Trigonal Ca3Mn2O8 from first principles

This crystal was derived from Ba3Mn2O8 (R-3m) by replacing Ba by Ca.

How was it computed?
The geometry is from r2SCAN (VASP, 520 eV cutoff) under symmetry constraints. Single-point runs followed with the hybrid HSE06 (VASP). Values from PBEsol (VASP) follow a separate relaxation.

Computing times, on virtual CPUs of a shared Intel Xeon server
Method | k-points | One run
r2SCAN (VASP) | 6×6×6 | 2.6 min on 8 CPUs
PBEsol (VASP) | 6×6×6 | 2.7 min on 4 CPUs
SCAN (VASP) | 6×6×6 | 15 min on 2 CPUs
HSE06 (VASP) | 3×3×3 | 10 min on 16 CPUs
One run is the wall time to compute the 13-atom cell from scratch, at fixed geometry with those k-points, plus any analysis of its bands, orbitals and charges, which differs between methods.

A machine-learned potential finds that this structure, once disturbed, distorts and gains at least 13 meV per atom. The formation energy's elemental references include antiferromagnetic fcc Mn. Bulk Ca3Mn2O8 was computed with parallel spins. At its relaxed geometry under PBEsol, one antiparallel start ends within 15 meV per magnetic atom, so the true order is left open.

What does the calculation predict?
Band gap (eV): r2SCAN gives 1.45, HSE06 gives 3.08, PBEsol gives 0.79
Formation energy (eV/atom): r2SCAN gives −2.506, PBEsol gives −2.344
Spin moment per atom (μB): r2SCAN gives 0.31, HSE06 gives 0.31, PBEsol gives 0.31
Volume per atom (Å³): r2SCAN gives 12.44, PBEsol gives 12.23
Harmonic-mean electron mass (m_e): r2SCAN gives 1.605

In r2SCAN the valence edge is mainly Mn d and O p; the conduction edge is mainly Mn d and O p.

What is known of its stability?
At 0 K, the machine-learned potential PET-OMat-S finds it unstable against strain.

Where are the atoms?
data_Ca3Mn2O8
_symmetry_space_group_name_H-M 'R-3m'
_symmetry_Int_Tables_number 166
_cell_length_a 5.419
_cell_length_b 5.419
_cell_length_c 19.081
_cell_angle_alpha 90
_cell_angle_beta 90
_cell_angle_gamma 120
loop_
_atom_site_label
_atom_site_fract_x
_atom_site_fract_y
_atom_site_fract_z
O1 0 0 0.3175
O2 0.1634 0.3268 0.1012
Mn1 0 0 0.4047
Ca1 0 0 0
Ca2 0 0 0.2003